Computed properties of Y2ZnNi3 (R-3m)

This crystal was modelled from Y2IrNi3 (R-3m) by replacing Ir by Zn.

How was it computed?
Our DFT code relaxed the cell in r2SCAN, with our DFT code's soft PAW datasets, plane waves to 500 eV, Gaussian smearing of 0.1 eV. A copy was also relaxed with the hybrid HSE06 (our DFT code), PBEsol (our DFT code) and the hybrid HISS+SOC (our DFT code).

Computing times, on virtual CPUs of a shared AMD EPYC server
Method | k-points | One run
r2SCAN (our DFT code) | 9×9×9 | 47 s on 1 CPU
r2SCAN (VASP) | 9×9×9 | not given
PBEsol (our DFT code) | 9×9×9 | 29 s on 1 CPU
TM (VASP) | 9×9×9 | not given
HSE06 (our DFT code) | 7×7×7 | 36 s on 4 CPUs
HISS+SOC (our DFT code) | 7×7×7 | 75 s on 16 CPUs
PBEsol+DMFT (w2dynamics) | 10×10×10 | not given
One run is the wall time to compute the 6-atom cell from scratch, at fixed geometry with those k-points, plus any analysis of its bands, orbitals and charges, which differs between methods. DMFT's k-points and times are for primitive cells, which can have fewer atoms, and one run covers its bands and all the iterations of its loop.

The properties listed below are for a state with no moment on Ni. HSE06 tends to make a metal's bands too wide and its moments too large, so a GGA is often nearer to measurement. HISS+SOC tends to make a metal's bands too wide and its moments too large, so a GGA is often nearer to measurement. HISS is a doubly range-separated hybrid on PBE, with exact exchange only at middle range. The density of states is a broadened average over interpolated bands, and can be 20% or more from the value at the Fermi level itself.

Where are the atoms?
The crystal is trigonal (R-3m). Its primitive cell in JSON:
{"lattice_angstrom": [[2.6123, 1.5082, 4.0473], [-2.6123, 1.5082, 4.0473], [0.0, -3.0164, 4.0473]], "species": ["Ni", "Ni", "Ni", "Y", "Y", "Zn"], "fractional": [[0.0, 0.0, 0.5], [0.5, 0.0, 0.0], [0.0, 0.5, 0.0], [0.3747, 0.3747, 0.3747], [0.6253, 0.6253, 0.6253], [0.0, 0.0, 0.0]]}

What does the calculation predict?
Property | r2SCAN | HSE06 | PBEsol | HISS+SOC
Formation energy (eV/atom) | −0.356 | −0.334 | −0.395 | n/a
Volume per atom (Å³) | 15.95 | 16.18 | 15.55 | 16.11
Bulk modulus (GPa) | n/a | 103 | 117 | n/a
Density of states at E_F (states/eV per atom) | 0.66 | 0.45 | 0.69 | 0.43
Shear modulus (GPa) | n/a | 38 | 44 | n/a
Debye temperature from elasticity (K) | n/a | 303 | 325 | n/a

It has no band gap in r2SCAN, and the states at the Fermi level are mainly Y d and Ni d. It has none in HSE06 or HISS+SOC either. Dynamical mean-field theory (PBEsol+DMFT in w2dynamics; U = 8.5 eV and J = 0.93 eV on Ni d) describes the paramagnet at 600 K. Such results depend on U and J. The paramagnet is a Fermi liquid. It has a mass enhancement of 1.2 and no large unscreened d moment.

What is known of its stability?
At 0 K, r2SCAN finds no imaginary vibration at the zone centre.